Crystal record: B6N5As (R32)

This crystal was modelled from B6N5P (R32; itself made from BN by substitution) by replacing P by As.

rev-vdW-DF2: plane-wave DFT (Quantum ESPRESSO), gave the structure
PBE0@PBE: hybrid DFT (GPAW), at the rev-vdW-DF2 geometry
optB86b-vdW: plane-wave DFT (VASP), at the rev-vdW-DF2 geometry

Computing times, on virtual CPUs of a shared server
Method | k-points | One run
rev-vdW-DF2 (Quantum ESPRESSO) | 7×7×7 | 3.2 min on 4 CPUs
optB86b-vdW (VASP) | 7×7×7 | not given
PBE0@PBE (GPAW) | 4×4×4 | not given
One run is the wall time to compute the 12-atom cell from scratch, at fixed geometry with those k-points, plus any analysis of its bands, orbitals and charges, which differs between methods.

A machine-learned potential finds that this structure, once disturbed, distorts and gains at least 196 meV per atom.

{"space_group": "R32 (No. 155, hexagonal axes)", "abc_angstrom": [4.627, 4.627, 19.925], "angles": [90, 90, 120], "sites": [["B", "9e", 0, 0.3939, 0.5], ["B", "6c", 0, 0, 0.3344], ["B", "3a", 0, 0, 0], ["N", "6c", 0, 0, 0.1666], ["N", "9d", 0, 0.6672, 0], ["As", "3b", 0, 0, 0.5]]}

Property | Method and value
Band gap (eV) | rev-vdW-DF2 gives 1.65, PBE0@PBE gives 3.08, optB86b-vdW gives 1.65
Formation energy (eV/atom) | rev-vdW-DF2 gives −0.713
Volume per atom (Å³) | rev-vdW-DF2 gives 10.26
Harmonic-mean electron mass (m_e) | optB86b-vdW gives 0.754
Harmonic-mean hole mass (m_e) | optB86b-vdW gives 0.44

In rev-vdW-DF2 the gap is indirect; the valence edge is mainly As p and N p; the conduction edge is mainly B p. The tight-binding model GFN1-xTB disagrees on the harmonic-mean hole mass, giving 0.64 m_e.